Computed properties of Na2Rh (Fm-3m)

Na2Rh was derived from Sr2Rh (Fm-3m) by replacing Sr by Na.

Structure relaxed by PBEsol in the program VASP. Also run on that structure: r2SCAN+SOC (VASP). Relaxed separately: the hybrid HSE06 (our DFT code) and the machine-learned potential PET-OMat-S.

Computing times, on virtual CPUs of a shared AMD EPYC server
Method | k-points | One run
PBEsol (VASP) | 9×9×9 | not given
r2SCAN+SOC (VASP) | 9×9×9 | not given
r2SCAN (VASP) | 9×9×9 | not given
HSE06 (our DFT code) | 7×7×7 | 24 s on 4 CPUs
RPA@PBEsol (VASP) | n/a | not given
PET-OMat-S | n/a | under 1 s on 1 CPU
PBEsol+DMFT (w2dynamics) | 16×16×16 | not given
One run is the wall time to compute the 3-atom cell from scratch, at fixed geometry with those k-points, plus any analysis of its bands, orbitals and charges, which differs between methods. The RPA's time for a cell covers about twenty starts of its program, on the primitive cell and several k-meshes, which count as one run. DMFT's k-points and times are for primitive cells, which can have fewer atoms, and one run covers its bands and all the iterations of its loop.

The Fermi velocity is from interpolated bands, which at times puts it 10 to 20% too low. HSE06 tends to make a metal's bands too wide and its moments too large, so a GGA is often nearer to measurement. The density of states is a broadened average over interpolated bands, and can be 20% or more from the value at the Fermi level itself. Bulk Na2Rh was computed with parallel spins. At its relaxed geometry under PBEsol, the lower of two antiparallel starts ends within 15 meV per magnetic atom, so the true order is left open. A review of the runs doubts the highest phonon at Γ, density of states, band gap, formation energy, spin moment per atom and volume per atom from HSE06 (our DFT code), as the run may have ended in a false, metastable or unconverged electronic or spin state.

The crystal is cubic (Fm-3m). Its primitive cell in POSCAR format:
Na2Rh
1.0
0 3.3625 3.3625
3.3625 0 3.3625
3.3625 3.3625 0
Na Rh
2 1
Direct
0.25 0.25 0.25
0.75 0.75 0.75
0 0 0

Property | PBEsol | HSE06 | r2SCAN+SOC | PET-OMat-S
Formation energy (eV/atom) | 0.931 | 0.698 | n/a | 0.748
Spin moment per atom (μB) | 0.25 | 0.39 | 0.30 | n/a
Volume per atom (Å³) | 25.35 | 28.81 | n/a | 26.88
Density of states at E_F (states/eV per atom) | 2.08 | 1.03 | 1.88 | n/a
Highest phonon at Γ (cm⁻¹) | 169 | 120 | n/a | 161
Mean Fermi velocity (10⁵ m/s) | 1.2 | n/a | n/a | n/a

It has no band gap in PBEsol, and the states at the Fermi level are mainly Rh d. It has none in HSE06 either. Dynamical mean-field theory (PBEsol+DMFT in w2dynamics; U = 4.5 eV and J = 0.67 eV on Rh d) describes the paramagnet at 600 K. Such results depend on U and J. The paramagnet is a metal whose quasiparticles are damped, so its mass enhancement is rough. It has a mass enhancement of 7.8 and unscreened d moments of up to 0.9 μB.

At 0 K, PBEsol finds almost no stiffness against one strain. In PBEsol it is unstable against its elements. The RPA's numerical error is about 5 meV per atom in a crystal with a clear gap and 15 in one without (40 in a magnetic metal), or at times three times that, so it doesn't resolve smaller differences. In RPA@PBEsol (VASP), at the PBEsol geometry and so with some strain energy, this crystal's formation energy from the elements is 0.759 eV/atom.